Crystal record: ZrTiVN3 (Imm2)

This crystal was derived from ZrTiNbN3 (Imm2; itself made from TiN by substitution) by replacing Nb by V.

How was it computed?
PBEsol: plane-wave DFT, gave the structure
HSE06: hybrid DFT, relaxed for itself

Computing times, on virtual CPUs of a shared AMD EPYC server
Method | k-points | One run
PBEsol | 12×12×12 | 65 s on 1 CPU
r2SCAN | 12×12×12 | 1.7 min on 1 CPU
HSE06 | 10×10×10 | 74 s on 6 CPUs
One run is the wall time to compute the 6-atom cell from scratch, at fixed geometry with those k-points, plus any analysis of its bands, orbitals and charges, which differs between methods.

Bulk ZrTiVN3 was computed without spin, since parallel spins gain little or nothing in it. At its relaxed geometry under PBEsol, an antiparallel start keeps its moments and ends about 5 meV per magnetic atom lower, which may be the k-mesh's error, so whether it is magnetic is left open. The plasma energy is the unscreened one, from the bands' slopes on the Fermi surface, which was sampled on a fine grid of its own, and not on the k-mesh. It is not the plasmon's energy, which is shifted by transitions between bands. Among metals that have been measured, Drude fits to optical data mostly come within 10% of such values for simple and noble metals. They are up to about 40% lower for transition metals and their compounds, and lower still for strongly correlated ones. The mean over directions is a root mean square. The product ρλ of resistivity and mean free path follows from the Fermi surface alone, which was sampled on a fine grid of its own, and not on the k-mesh. It assumes one mean free path λ for all electrons, and gives neither ρ nor λ by itself. The smaller it is, the less resistivity a thin film's or wire's surfaces add. As a guide to real films it is rough: among metals that have been measured, fits to resistivity against thickness match it for some, and are larger for most, at times tenfold. The mean over directions is a harmonic one. HSE06 tends to make a metal's bands too wide and its moments too large, so a GGA is often nearer to measurement.

Where are the atoms?
The crystal is orthorhombic (Imm2). Its primitive cell in extended XYZ format, in Å:
6
Lattice="-3.0288 0 0 0 4.3151 0 1.5144 -2.1576 -4.5583" pbc="T T T"
N 0 2.158 -0.014
N -1.514 0 -1.603
N 0 2.158 -2.951
Ti -1.514 2.158 -1.564
Zr -1.514 2.158 -4.538
V 0 0 -3.006

What does the calculation predict?
Property | Method and value
Formation energy (eV/atom) | PBEsol gives −1.599, HSE06 gives −1.508
Volume per atom (Å³) | PBEsol gives 9.93, HSE06 gives 9.97
Drude plasma energy (mean over directions), in eV | PBEsol gives 5.43
Resistivity times mean free path, ρλ (mean over directions), in 10⁻¹⁶ Ω m² | PBEsol gives 7.88

It has no band gap in PBEsol, and the states at the Fermi level are mainly V d and Ti d. It has none in HSE06 either.

What is known of its stability?
At 0 K, PBEsol finds an imaginary vibration in a supercell of 384 atoms, which may only come from too few k-points.